Relaxed structures: Ge5Si

The amount of Ga in Ge5Si was varied, by putting it in place of one Ge atom (site 7 of 10) in cells of 48 and 12 atoms. In each cell the atoms and the lattice relaxed.

Ge5Si (P3m1), relaxed in SCAN (GPAW):
{"group": "P3m1", "cell": {"a": 3.963, "c": 19.643}, "sites": [["Ge", "1a", 0, 0, 0.3098], ["Ge", "1a", 0, 0, 0.5209], ["Ge", "1a", 0, 0, 0.6464], ["Ge", "1a", 0, 0, 0.9779], ["Ge", "1b", "1/3", "2/3", 0.0211], ["Ge", "1b", "1/3", "2/3", 0.1468], ["Ge", "1b", "1/3", "2/3", 0.3529], ["Ge", "1b", "1/3", "2/3", 0.4783], ["Ge", "1b", "1/3", "2/3", 0.6892], ["Ge", "1b", "1/3", "2/3", 0.8149], ["Si", "1a", 0, 0, 0.1869], ["Si", "1a", 0, 0, 0.8549]]}

Ge5Si (P3m1), relaxed in LDA (CP2K):
{"group": "P3m1", "cell": {"a": 3.91, "c": 19.378}, "sites": [["Ge", "1a", 0, 0, 0.31], ["Ge", "1a", 0, 0, 0.521], ["Ge", "1a", 0, 0, 0.6464], ["Ge", "1a", 0, 0, 0.9781], ["Ge", "1b", "1/3", "2/3", 0.0211], ["Ge", "1b", "1/3", "2/3", 0.1466], ["Ge", "1b", "1/3", "2/3", 0.353], ["Ge", "1b", "1/3", "2/3", 0.4783], ["Ge", "1b", "1/3", "2/3", 0.689], ["Ge", "1b", "1/3", "2/3", 0.8147], ["Si", "1a", 0, 0, 0.1869], ["Si", "1a", 0, 0, 0.8549]]}

Ga substituting for Ge (site 7 of 10) in Ge5Si (P3m1), 2.5% Ga, spin-polarized, relaxed in r2SCAN (VASP):
{"group": "P3m1", "cell": {"a": 7.926, "c": 19.646}, "sites": [["Ga", "1a", 0, 0, 0.3537], ["Ge", "1a", 0, 0, 0.0217], ["Ge", "1a", 0, 0, 0.1473], ["Ge", "1a", 0, 0, 0.4772], ["Ge", "1a", 0, 0, 0.6891], ["Ge", "1a", 0, 0, 0.8149], ["Ge", "1b", "1/3", "2/3", 0.3104], ["Ge", "1b", "1/3", "2/3", 0.52], ["Ge", "1b", "1/3", "2/3", 0.6458], ["Ge", "1b", "1/3", "2/3", 0.9779], ["Ge", "3d", 0.0001, 0.5, 0.1467], ["Ge", "3d", 0.0002, 0.5001, 0.8153], ["Ge", "3d", 0.0002, 0.5001, 0.0212], ["Ge", "3d", 0.0004, 0.5002, 0.6896], ["Ge", "3d", 0.3289, 0.1644, 0.3094], ["Ge", "3d", 0.3317, 0.1658, 0.5214], ["Ge", "3d", 0.3331, 0.1665, 0.978], ["Ge", "3d", 0.3343, 0.1671, 0.6466], ["Ge", "3d", 0.5007, 0.0014, 0.4775], ["Ge", "3d", 0.5019, 0.0039, 0.3519], ["Si", "1b", "1/3", "2/3", 0.1872], ["Si", "1b", "1/3", "2/3", 0.8552], ["Si", "3d", 0.3332, 0.1666, 0.8551], ["Si", "3d", 0.3347, 0.1673, 0.1871]]}

Ga substituting for Ge (site 7 of 10) in Ge5Si (P3m1), 2.5% Ga, spin-polarized, relaxed in PBEsol (GPAW):
{"group": "P3m1", "cell": {"a": 7.944, "c": 19.673}, "sites": [["Ga", "1a", 0, 0, 0.3538], ["Ge", "1a", 0, 0, 0.0218], ["Ge", "1a", 0, 0, 0.1474], ["Ge", "1a", 0, 0, 0.4775], ["Ge", "1a", 0, 0, 0.689], ["Ge", "1a", 0, 0, 0.8149], ["Ge", "1b", "1/3", "2/3", 0.3106], ["Ge", "1b", "1/3", "2/3", 0.5199], ["Ge", "1b", "1/3", "2/3", 0.6457], ["Ge", "1b", "1/3", "2/3", 0.9779], ["Ge", "3d", 0.0002, 0.5001, 0.1466], ["Ge", "3d", 0.0002, 0.5001, 0.8153], ["Ge", "3d", 0.0002, 0.5001, 0.0212], ["Ge", "3d", 0.0006, 0.5003, 0.6896], ["Ge", "3d", 0.3289, 0.1644, 0.3094], ["Ge", "3d", 0.3318, 0.1659, 0.5215], ["Ge", "3d", 0.333, 0.1665, 0.9781], ["Ge", "3d", 0.3345, 0.1672, 0.6467], ["Ge", "3d", 0.5007, 0.0015, 0.4774], ["Ge", "3d", 0.5021, 0.0041, 0.3517], ["Si", "1b", "1/3", "2/3", 0.1873], ["Si", "1b", "1/3", "2/3", 0.8552], ["Si", "3d", 0.3331, 0.1665, 0.8551], ["Si", "3d", 0.3348, 0.1674, 0.187]]}

Ga substituting for Ge (site 7 of 10) in Ge5Si (P3m1), 2.5% Ga, spin-polarized, relaxed in LDA (CP2K):
{"group": "P3m1", "cell": {"a": 7.818, "c": 19.383}, "sites": [["Ga", "1a", 0, 0, 0.3541], ["Ge", "1a", 0, 0, 0.0217], ["Ge", "1a", 0, 0, 0.1472], ["Ge", "1a", 0, 0, 0.4775], ["Ge", "1a", 0, 0, 0.6888], ["Ge", "1a", 0, 0, 0.8145], ["Ge", "1b", "1/3", "2/3", 0.3109], ["Ge", "1b", "1/3", "2/3", 0.52], ["Ge", "1b", "1/3", "2/3", 0.6457], ["Ge", "1b", "1/3", "2/3", 0.978], ["Ge", "3d", 0.0001, 0.5001, 0.1464], ["Ge", "3d", 0.0002, 0.5001, 0.8149], ["Ge", "3d", 0.0002, 0.5001, 0.0211], ["Ge", "3d", 0.0005, 0.5002, 0.6893], ["Ge", "3d", 0.3288, 0.1644, 0.3098], ["Ge", "3d", 0.3317, 0.1659, 0.5215], ["Ge", "3d", 0.3331, 0.1665, 0.9781], ["Ge", "3d", 0.3344, 0.1672, 0.6465], ["Ge", "3d", 0.5007, 0.0014, 0.4776], ["Ge", "3d", 0.502, 0.004, 0.352], ["Si", "1b", "1/3", "2/3", 0.1874], ["Si", "1b", "1/3", "2/3", 0.8551], ["Si", "3d", 0.3331, 0.1666, 0.855], ["Si", "3d", 0.3348, 0.1674, 0.1872]]}

Ga substituting for Ge (site 7 of 10) in Ge5Si (P3m1), 10% Ga, relaxed in r2SCAN (VASP):
12
Lattice="3.9433 0 0 -1.9717 -3.415 0 0 0 -19.8584" pbc="T T T"
Ge 0 0 -19.401
Si 0 0 -16.991
Ge 0 -2.277 -16.191
Ge 0 -2.277 -13.727
Ge 0 0 -12.85
Ge 0 0 -10.394
Ge 0 -2.277 -9.491
Ga 0 -2.277 -7.04
Ge 0 0 -6.075
Si 0 0 -3.694
Ge 0 -2.277 -2.88
Ge 0 -2.277 -0.416

Ga substituting for Ge (site 7 of 10) in Ge5Si (P3m1), 10% Ga, relaxed in PBEsol (GPAW):
12
Lattice="3.9531 0 0 -1.9766 -3.4235 0 0 0 -19.9002" pbc="T T T"
Ge 0 0 -19.442
Si 0 0 -17.026
Ge 0 -2.282 -16.225
Ge 0 -2.282 -13.756
Ge 0 0 -12.878
Ge 0 0 -10.417
Ge 0 -2.282 -9.512
Ga 0 -2.282 -7.05
Ge 0 0 -6.091
Si 0 0 -3.701
Ge 0 -2.282 -2.886
Ge 0 -2.282 -0.418

Ga substituting for Ge (site 7 of 10) in Ge5Si (P3m1), 10% Ga, relaxed in SCAN (GPAW):
12
Lattice="3.9428 0 0 -1.9714 -3.4145 0 0 0 -19.8661" pbc="T T T"
Ge 0 0 -19.405
Si 0 0 -16.993
Ge 0 -2.276 -16.194
Ge 0 -2.276 -13.732
Ge 0 0 -12.855
Ge 0 0 -10.403
Ge 0 -2.276 -9.502
Ga 0 -2.276 -7.051
Ge 0 0 -6.078
Si 0 0 -3.691
Ge 0 -2.276 -2.878
Ge 0 -2.276 -0.414

Ga substituting for Ge (site 7 of 10) in Ge5Si (P3m1), 10% Ga, relaxed in LDA (CP2K):
12
Lattice="3.89 0 0 -1.945 -3.3689 0 0 0 -19.6037" pbc="T T T"
Ge 0 0 -19.153
Si 0 0 -16.77
Ge 0 -2.246 -15.975
Ge 0 -2.246 -13.546
Ge 0 0 -12.688
Ge 0 0 -10.267
Ge 0 -2.246 -9.378
Ga 0 -2.246 -6.962
Ge 0 0 -6
Si 0 0 -3.644
Ge 0 -2.246 -2.834
Ge 0 -2.246 -0.407
